Relaxed structures: LaYGeI2

Biaxial strain was applied to LaYGeI2 in the (0001) plane. Positive strain is tensile. The atoms and the rest of the lattice relaxed, so that the only stress is the imposed one.

LaYGeI2 (R3m), +1% biaxial strain in the (0001) plane, relaxed in PBE+D3(BJ) (VASP):
{"group": "R3m", "cell": {"a": 4.351, "c": 31.502}, "sites": [["Ge", "3a", 0, 0, 0.0031], ["I", "3a", 0, 0, 0.2164], ["I", "3a", 0, 0, 0.779], ["La", "3a", 0, 0, 0.6166], ["Y", "3a", 0, 0, 0.385]]}

LaYGeI2 (R3m), +2% biaxial strain in the (0001) plane, relaxed in PBE+D3(BJ) (VASP):
{"group": "R3m", "cell": {"a": 4.394, "c": 31.276}, "sites": [["Ge", "3a", 0, 0, 0.997], ["I", "3a", 0, 0, 0.2212], ["I", "3a", 0, 0, 0.7833], ["La", "3a", 0, 0, 0.3834], ["Y", "3a", 0, 0, 0.6151]]}

LaYGeI2 (R3m), +3% biaxial strain in the (0001) plane, relaxed in PBE+D3(BJ) (VASP):
{"group": "R3m", "cell": {"a": 4.438, "c": 31.042}, "sites": [["Ge", "3a", 0, 0, 0.003], ["I", "3a", 0, 0, 0.2169], ["I", "3a", 0, 0, 0.7786], ["La", "3a", 0, 0, 0.6166], ["Y", "3a", 0, 0, 0.3849]]}

LaYGeI2 (R3m), +3% biaxial strain in the (0001) plane, other dimensions held, relaxed in PBE+D3(BJ) (VASP):
{"group": "R3m", "cell": {"a": 4.438, "c": 31.733}, "sites": [["Ge", "3a", 0, 0, 0.0029], ["I", "3a", 0, 0, 0.2187], ["I", "3a", 0, 0, 0.7769], ["La", "3a", 0, 0, 0.6175], ["Y", "3a", 0, 0, 0.384]]}
